Relaxed structures from a DFT study of Sb on Ta's site in LiTaO3 (R3c)

They can include metastable forms and reference structures, such as a clean host or a free molecule. Learned potentials proposed many of the starting structures, and made any amorphous part.

A periodic cell (Li16O48SbTa15, charge +2), relaxed in DD-RSH-CAM:
80
Lattice="5.1374 -8.8982 0 -5.1374 -8.8982 0 -5.1374 -2.9661 -9.201" pbc="T T T"
Li -7.675 -16.125 -9.156
Li -2.671 -16.365 -9.142
Li -5.138 -11.883 -9.141
Ta -2.662 -10.192 -8.701
Ta -5.276 -6.083 -8.632
Ta -5.108 -14.833 -8.469
Ta -7.708 -10.407 -8.418
O -5.112 -4.089 -7.704
O -4.122 -16.14 -7.499
O -6.749 -15.078 -7.518
O -1.673 -15.102 -7.531
O -4.501 -13.333 -7.481
O -1.223 -12.195 -7.542
O -6.638 -11.671 -7.498
O -4.071 -10.689 -7.521
O -7.086 -8.871 -7.481
O -1.959 -8.884 -7.506
O -4.138 -7.121 -7.517
O -4.18 -19.496 -7.349
Li -5.156 -17.756 -6.921
Li -2.582 -13.494 -6.809
Li -5.137 -8.897 -6.816
Li -7.392 -13.375 -6.731
Ta -2.565 -16.34 -6.157
Ta -5.055 -11.861 -6.166
Ta -2.564 -7.405 -6.185
Sb 0.054 -11.775 -6.033
O -3.163 -5.846 -5.253
O -3.601 -17.599 -5.177
O -3.129 -14.77 -5.208
O -6.107 -13.154 -5.204
O -3.444 -12.095 -5.192
O -5.685 -10.332 -5.23
O -0.729 -10.284 -5.189
O -3.594 -8.678 -5.227
O -6.079 -7.645 -5.194
O -0.95 -7.621 -5.193
O -3.407 -3.187 -5.234
O -0.904 -13.135 -5.085
Li -5.085 -14.803 -4.767
Li -7.628 -10.363 -4.603
Li -2.617 -10.356 -4.556
Li -5.122 -5.934 -4.6
Ta -5.119 -8.887 -3.875
Ta -0.033 -8.897 -3.878
Ta -2.578 -4.447 -3.883
Ta -2.536 -13.339 -3.838
O -1.634 -18.049 -2.952
O -1.552 -14.657 -2.876
O -4.194 -13.574 -2.894
O 0.972 -13.595 -2.883
O -4.101 -10.169 -2.899
O 0.98 -10.201 -2.927
O -1.626 -9.097 -2.866
O -4.526 -7.373 -2.885
O 0.647 -7.378 -2.883
O -1.579 -5.79 -2.908
O -1.967 -2.924 -2.949
O -1.973 -11.821 -2.831
Li -2.519 -16.349 -2.584
Li -5.162 -11.799 -2.443
Li -0.018 -11.874 -2.233
Li -2.634 -7.459 -2.222
Ta -0.085 -5.997 -1.706
Ta 0.016 -14.823 -1.561
Ta 2.525 -10.383 -1.615
Ta -2.55 -10.364 -1.541
O -0.965 -1.779 -0.727
O -0.994 -16.152 -0.575
O -0.609 -13.303 -0.608
O 1.538 -11.68 -0.625
O -0.939 -10.604 -0.577
O -3.181 -8.826 -0.576
O 1.988 -8.834 -0.619
O -1.004 -7.206 -0.58
O -3.528 -6.189 -0.551
O 1.602 -6.041 -0.585
O -0.689 -4.449 -0.627
O -3.618 -11.577 -0.509
Li -5.139 -8.952 -0.264

A periodic cell (Li16O48SbTa15), relaxed in DD-RSH-CAM:
80
Lattice="5.1374 -8.8982 0 -5.1374 -8.8982 0 -5.1374 -2.9661 -9.201" pbc="T T T"
Li -5.128 -11.864 -9.185
Li -7.702 -7.422 -9.185
Li -2.568 -7.416 -9.186
Ta -5.138 -14.83 -8.479
Ta -7.694 -10.387 -8.486
Ta -2.571 -10.374 -8.485
Ta -5.142 -5.939 -8.483
O -4.201 -19.517 -7.496
O -4.126 -16.118 -7.508
O -6.758 -15.06 -7.512
O -1.619 -15.061 -7.519
O -4.524 -13.305 -7.515
O -6.693 -11.667 -7.513
O -1.537 -11.68 -7.499
O -4.182 -10.615 -7.514
O -7.099 -8.857 -7.517
O -1.957 -8.856 -7.523
O -4.124 -7.218 -7.512
O -4.52 -4.397 -7.492
Li -2.553 -13.368 -6.877
Li -5.137 -8.9 -6.882
Li -0.013 -8.899 -6.866
Li -2.565 -4.445 -6.875
Ta -2.571 -16.315 -6.175
Ta -5.134 -11.872 -6.177
Sb 0.003 -11.861 -6.235
Ta -2.567 -7.413 -6.175
O -3.571 -17.605 -5.208
O -3.175 -14.789 -5.221
O -6.146 -13.152 -5.213
O -1.008 -13.171 -5.225
O -3.518 -12.086 -5.202
O -5.741 -10.337 -5.22
O -0.623 -10.335 -5.221
O -3.577 -8.705 -5.215
O -6.082 -7.645 -5.215
O -0.944 -7.65 -5.216
O -3.178 -5.895 -5.214
O -3.503 -3.185 -5.216
Li -0.007 -14.824 -4.594
Li -2.559 -10.371 -4.58
Li 2.565 -10.387 -4.59
Li 0.005 -5.933 -4.582
Ta -2.542 -13.338 -3.898
Ta -5.138 -8.897 -3.882
Ta -0.002 -8.925 -3.894
Ta -2.588 -4.435 -3.897
O -1.619 -18.029 -2.915
O -1.55 -14.634 -2.916
O -4.173 -13.586 -2.914
O 0.951 -13.575 -2.904
O -1.956 -11.825 -2.905
O -4.123 -10.185 -2.912
O 1.013 -10.189 -2.903
O -1.623 -9.133 -2.919
O -4.525 -7.373 -2.916
O 0.601 -7.388 -2.915
O -1.559 -5.724 -2.911
O -1.954 -2.922 -2.917
Li 0.001 -11.867 -2.278
Li -2.566 -7.412 -2.291
Li 2.566 -7.417 -2.29
Li 0.007 -2.97 -2.293
Ta -0.002 -14.834 -1.584
Ta -2.563 -10.377 -1.581
Ta 2.57 -10.386 -1.58
Ta 0.001 -5.933 -1.607
O -1.012 -16.121 -0.616
O -0.607 -13.305 -0.615
O -3.577 -11.659 -0.6
O 1.562 -11.674 -0.611
O -0.943 -10.608 -0.61
O -3.178 -8.854 -0.616
O 1.974 -8.865 -0.603
O -1.017 -7.213 -0.61
O -3.523 -6.166 -0.6
O 1.621 -6.178 -0.609
O -0.594 -4.409 -0.609
O -0.94 -1.717 -0.611
Li -0.003 -17.789 -0.007

A periodic cell (Li16O48SbTa15, charge -1, net moment 1 μB), relaxed in DD-RSH-CAM:
80
Lattice="5.1374 -8.8982 0 -5.1374 -8.8982 0 -5.1374 -2.9661 -9.201" pbc="T T T"
Li -5.137 -11.851 -9.198
Li -7.686 -7.419 -9.19
Li -2.575 -7.427 -9.194
Li 0.003 -11.86 -9.138
Ta -5.138 -14.831 -8.481
Ta -7.692 -10.376 -8.483
Ta -2.581 -10.377 -8.485
Ta -5.132 -5.943 -8.484
O -4.202 -19.442 -7.582
O -1.607 -11.711 -7.574
O -4.456 -4.44 -7.572
O -4.128 -16.122 -7.514
O -6.757 -15.056 -7.515
O -1.622 -15.065 -7.509
O -4.517 -13.307 -7.52
O -6.691 -11.671 -7.506
O -4.2 -10.606 -7.521
O -7.083 -8.852 -7.519
O -1.956 -8.854 -7.515
O -4.124 -7.237 -7.515
Li -2.544 -13.355 -6.865
Li -5.138 -8.898 -6.894
Li -0.013 -8.905 -6.871
Li -2.568 -4.43 -6.859
Ta -2.581 -16.308 -6.173
Ta -5.132 -11.881 -6.175
Sb 0.002 -11.864 -6.201
Ta -2.559 -7.407 -6.174
O -3.577 -17.616 -5.217
O -3.216 -14.815 -5.208
O -1.06 -13.277 -5.199
O -6.108 -13.173 -5.211
O -3.507 -12.085 -5.211
O -5.734 -10.342 -5.213
O -0.694 -10.25 -5.186
O -3.578 -8.696 -5.209
O -6.09 -7.652 -5.208
O -0.948 -7.608 -5.205
O -3.187 -5.89 -5.219
O -3.381 -3.175 -5.194
Li -7.69 -10.375 -4.588
Li -2.577 -10.374 -4.583
Li -5.137 -5.942 -4.588
Li -0.001 -5.927 -4.538
Ta -2.537 -13.347 -3.889
Ta -5.138 -8.899 -3.885
Ta -0.009 -8.924 -3.889
Ta -2.587 -4.427 -3.889
O -1.619 -18.034 -2.919
O -1.569 -14.644 -2.88
O -4.193 -13.586 -2.926
O 0.937 -13.568 -2.917
O -1.943 -11.82 -2.916
O -4.118 -10.184 -2.918
O 1.013 -10.203 -2.913
O -1.62 -9.113 -2.877
O -4.529 -7.37 -2.922
O 0.612 -7.378 -2.915
O -1.542 -5.736 -2.928
O -1.939 -2.935 -2.88
Li 0.001 -11.865 -2.266
Li -2.548 -7.389 -2.265
Li 2.544 -7.413 -2.264
Li 0.015 -2.988 -2.271
Ta -0.001 -14.838 -1.577
Ta -2.57 -10.374 -1.579
Ta 2.575 -10.384 -1.579
Ta 0.002 -5.931 -1.617
O -1.004 -16.121 -0.614
O -0.604 -13.306 -0.611
O -3.576 -11.685 -0.637
O 1.559 -11.67 -0.608
O -0.944 -10.614 -0.607
O -3.18 -8.863 -0.612
O 1.95 -8.853 -0.639
O -1.021 -7.218 -0.634
O -3.501 -6.152 -0.638
O 1.628 -6.168 -0.63
O -0.603 -4.412 -0.622
O -0.947 -1.712 -0.608

A periodic cell (Li16O48SbTa15, charge -2), relaxed in DD-RSH-CAM:
80
Lattice="5.1374 -8.8982 0 -5.1374 -8.8982 0 -5.1374 -2.9661 -9.201" pbc="T T T"
Li -5.145 -11.842 -9.2
Li -7.673 -7.416 -9.194
Li -2.579 -7.441 -9.197
Li 0.004 -11.858 -9.092
Ta -5.138 -14.832 -8.476
Ta -7.686 -10.362 -8.485
Ta -2.594 -10.375 -8.484
Ta -5.126 -5.956 -8.488
O -4.199 -19.368 -7.66
O -1.67 -11.743 -7.644
O -4.395 -4.481 -7.647
O -4.131 -16.129 -7.518
O -1.626 -15.07 -7.508
O -6.763 -15.049 -7.518
O -4.51 -13.305 -7.524
O -6.685 -11.671 -7.507
O -4.216 -10.597 -7.524
O -7.067 -8.843 -7.522
O -1.956 -8.848 -7.515
O -4.124 -7.255 -7.517
Li -2.529 -13.361 -6.859
Li -5.138 -8.899 -6.9
Li -0.024 -8.918 -6.864
Li -2.572 -4.413 -6.853
Ta -2.592 -16.305 -6.169
Ta -5.129 -11.893 -6.167
Ta -2.551 -7.401 -6.167
Sb -0.001 -11.86 -6.147
O -3.58 -17.628 -5.223
O -3.268 -14.846 -5.196
O -1.132 -13.417 -5.18
O -6.055 -13.205 -5.199
O -3.495 -12.081 -5.217
O -5.725 -10.345 -5.208
O -0.783 -10.12 -5.165
O -3.58 -8.686 -5.202
O -6.098 -7.658 -5.201
O -0.948 -7.548 -5.191
O -3.197 -5.881 -5.223
O -3.218 -3.163 -5.17
Li -7.672 -10.362 -4.572
Li -2.598 -10.364 -4.567
Li -5.137 -5.963 -4.574
Li -0.002 -5.928 -4.506
Ta -2.527 -13.358 -3.886
Ta -5.138 -8.9 -3.89
Ta -0.029 -8.928 -3.89
Ta -2.581 -4.406 -3.886
O -1.622 -18.038 -2.923
O -4.215 -13.585 -2.933
O 0.924 -13.558 -2.934
O -1.929 -11.815 -2.933
O -4.114 -10.184 -2.922
O 1.011 -10.215 -2.929
O -4.531 -7.366 -2.928
O 0.625 -7.362 -2.922
O -1.533 -5.755 -2.935
O -1.588 -14.655 -2.838
O -1.619 -9.09 -2.833
O -1.918 -2.947 -2.834
Li 0.001 -11.864 -2.275
Li -2.54 -7.376 -2.253
Li 2.529 -7.412 -2.251
Li 0.022 -3.002 -2.259
Ta 0.001 -14.838 -1.574
Ta -2.57 -10.377 -1.578
Ta 2.575 -10.386 -1.576
Ta 0.002 -5.931 -1.631
O -3.578 -11.715 -0.672
O 1.927 -8.837 -0.673
O -3.473 -6.138 -0.676
O -0.997 -16.119 -0.612
O -0.599 -13.303 -0.608
O 1.553 -11.667 -0.604
O -0.945 -10.619 -0.603
O -3.181 -8.872 -0.61
O -1.016 -7.227 -0.647
O 1.632 -6.16 -0.642
O -0.612 -4.415 -0.635
O -0.953 -1.706 -0.605

A periodic cell (Li16O48SbTa15, charge +1, net moment 1 μB), relaxed in DD-RSH-CAM:
80
Lattice="5.1374 -8.8982 0 -5.1374 -8.8982 0 -5.1374 -2.9661 -9.201" pbc="T T T"
Li -2.581 -16.308 -9.191
Li -5.111 -11.903 -9.178
Li -2.575 -7.419 -9.173
Ta -5.158 -14.843 -8.489
Ta -7.667 -10.373 -8.505
Ta -2.574 -10.371 -8.483
Ta -5.134 -5.935 -8.486
O -4.212 -19.431 -7.542
O -4.107 -16.087 -7.497
O -6.764 -15.068 -7.51
O -1.605 -15.019 -7.497
O -4.556 -13.29 -7.534
O -6.711 -11.651 -7.49
O -1.542 -11.703 -7.458
O -4.178 -10.624 -7.503
O -1.955 -8.858 -7.524
O -7.088 -8.836 -7.529
O -4.122 -7.211 -7.507
O -4.509 -4.361 -7.507
Li -2.669 -13.366 -7.066
Li -5.15 -17.719 -6.879
Li -5.124 -8.902 -6.872
Li -2.548 -4.464 -6.869
Sb 0.074 -11.776 -6.33
Ta -2.543 -16.315 -6.183
Ta -5.131 -11.877 -6.171
Ta -2.577 -7.427 -6.173
O -3.569 -17.577 -5.207
O -3.099 -14.74 -5.22
O -6.15 -13.158 -5.205
O -0.862 -13.217 -5.151
O -3.495 -12.12 -5.209
O -0.604 -10.358 -5.222
O -5.74 -10.346 -5.214
O -3.575 -8.717 -5.21
O -6.065 -7.661 -5.218
O -0.939 -7.663 -5.228
O -3.168 -5.9 -5.207
O -3.514 -3.175 -5.235
Li -2.538 -10.402 -4.614
Li 2.568 -10.389 -4.582
Li -0.033 -5.966 -4.617
Li -5.069 -6.051 -4.532
Ta -5.143 -8.924 -3.879
Ta -0.002 -8.917 -3.893
Ta -2.596 -4.441 -3.89
Ta -2.668 -13.36 -3.814
O -1.623 -18.035 -2.91
O -1.593 -14.627 -2.89
O 0.915 -13.578 -2.931
O -4.248 -13.545 -2.873
O -1.946 -11.836 -2.934
O -4.124 -10.196 -2.902
O 1.015 -10.175 -2.898
O -1.625 -9.136 -2.925
O -4.544 -7.372 -2.923
O 0.591 -7.358 -2.923
O -1.582 -5.724 -2.888
O -1.97 -2.923 -2.921
Li -0.003 -11.862 -2.279
Li -2.595 -7.424 -2.325
Li 2.56 -7.433 -2.288
Li -0.043 -2.93 -2.253
Ta -0.006 -14.836 -1.582
Ta -2.561 -10.382 -1.59
Ta 2.561 -10.395 -1.581
Ta -0.032 -5.955 -1.571
O -1.016 -16.13 -0.612
O -0.612 -13.312 -0.605
O -3.576 -11.662 -0.601
O 1.557 -11.676 -0.608
O -0.94 -10.619 -0.625
O -3.164 -8.853 -0.618
O 1.981 -8.874 -0.583
O -1.009 -7.251 -0.601
O -3.514 -6.166 -0.621
O 1.606 -6.187 -0.599
O -0.605 -4.419 -0.578
O -0.935 -1.73 -0.625
Li -5.133 -8.912 -0.113
